Relaxed structures: GeCr2SiTe6

In GeCr2SiTe6, one Cr atom in 6 (site 1 of 2) was replaced by Ni or Sn. All runs used one cell of 30 atoms, in which the atoms and the lattice relaxed.

GeCr2SiTe6 (R3), spin-polarized, relaxed in rev-vdW-DF2 (VASP):
{"group": "R3", "cell": {"a": 6.85, "c": 20.351}, "sites": [["Cr", "3a", 0, 0, 0.3346], ["Cr", "3a", 0, 0, 0.6654], ["Ge", "3a", 0, 0, 0.0576], ["Si", "3a", 0, 0, 0.9422], ["Te", "9b", 0.0038, 0.6385, 0.916], ["Te", "9b", 0.0434, 0.3366, 0.4174]]}

Sn substituting for Cr (site 1 of 2) in GeCr2SiTe6 (R3), 1 in 6, spin-polarized, relaxed in rev-vdW-DF2 (VASP):
30
Lattice="-6.9294 0 0 -3.4647 -6.001 0 0 0 20.4305" pbc="T T T"
Cr -6.929 -4.001 0.024
Cr -3.465 -2 0.072
Ge 0 0 1.234
Te -7.801 -5.983 1.739
Te -4.777 -3.764 1.739
Te -8.21 -2.255 1.739
Te -2.504 -4.018 5.074
Te -5.692 -1.823 5.074
Te -2.198 -0.16 5.074
Si -6.929 -4.001 5.59
Cr -3.465 -2 6.744
Cr 0 0 6.779
Ge -6.929 -4.001 7.939
Te -4.338 -3.989 8.454
Te -1.306 -1.763 8.454
Te -4.75 -0.25 8.454
Te -5.917 -5.772 11.782
Te -8.969 -3.992 11.782
Te -5.902 -2.238 11.782
Si -3.465 -2 12.431
Cr -6.929 -4.001 13.645
Sn 0 0 13.58
Ge -3.465 -2 14.785
Te -8.03 -5.731 15.454
Te -4.88 -4.089 15.454
Te -7.878 -2.182 15.454
Te -2.233 -3.826 18.792
Te -5.662 -2.154 18.792
Te -2.499 -0.021 18.792
Si 0 0 19.315
